Relaxed structures: In3Ga3P5As

Shear strain was applied to In3Ga3P5As between [1-100] and [0001]. The strain is the decrease of the right angle between them, in hundredths of a radian. Indices refer to the conventional cell of the ordered crystal (P3m1). Only the atoms relaxed in the strained cells.

In3Ga3P5As (P3m1), +1.5% shear strain between [1-100] and [0001], relaxed in PBE (VASP):
{"group": "Cm", "cell": {"a": 7.062, "b": 4.077, "c": 20.079, "beta": 90.86}, "sites": [["As", "2a", 0.1695, 0.5, 0.5387], ["Ga", "2a", 0.1668, 0.5, 0.1653], ["Ga", "2a", 0.3351, 0, 0.3208], ["Ga", "2a", 0.4986, 0.5, 0.0099], ["In", "2a", 0.0014, 0, 0.4854], ["In", "2a", 0.1645, 0.5, 0.6706], ["In", "2a", 0.3304, 0, 0.845], ["P", "2a", 0.0025, 0, 0.3573], ["P", "2a", 0.166, 0.5, 0.0464], ["P", "2a", 0.3326, 0, 0.7173], ["P", "2a", 0.3342, 0, 0.2018], ["P", "2a", 0.4984, 0.5, 0.8915]]}

In3Ga3P5As (P3m1), +3% shear strain between [1-100] and [0001], relaxed in PBE (VASP):
{"group": "Cm", "cell": {"a": 7.063, "b": 4.077, "c": 20.081, "beta": 91.72}, "sites": [["As", "2a", 0.1725, 0.5, 0.5388], ["Ga", "2a", 0.1669, 0.5, 0.1653], ["Ga", "2a", 0.3369, 0, 0.3208], ["Ga", "2a", 0.4972, 0.5, 0.0099], ["In", "2a", 0.0029, 0, 0.4854], ["In", "2a", 0.1624, 0.5, 0.6706], ["In", "2a", 0.3274, 0, 0.845], ["P", "2a", 0.005, 0, 0.3573], ["P", "2a", 0.1653, 0.5, 0.0463], ["P", "2a", 0.3318, 0, 0.7173], ["P", "2a", 0.335, 0, 0.2018], ["P", "2a", 0.4967, 0.5, 0.8915]]}

In3Ga3P5As (P3m1), +4.5% shear strain between [1-100] and [0001], relaxed in PBE (VASP):
{"group": "Cm", "cell": {"a": 7.064, "b": 4.077, "c": 20.084, "beta": 92.58}, "sites": [["As", "2a", 0.1761, 0.5, 0.5389], ["Ga", "2a", 0.167, 0.5, 0.1653], ["Ga", "2a", 0.3391, 0, 0.3208], ["Ga", "2a", 0.4955, 0.5, 0.0099], ["In", "2a", 0.0051, 0, 0.4854], ["In", "2a", 0.16, 0.5, 0.6705], ["In", "2a", 0.3238, 0, 0.845], ["P", "2a", 0.008, 0, 0.3573], ["P", "2a", 0.1642, 0.5, 0.0463], ["P", "2a", 0.3307, 0, 0.7174], ["P", "2a", 0.3359, 0, 0.2018], ["P", "2a", 0.4945, 0.5, 0.8915]]}
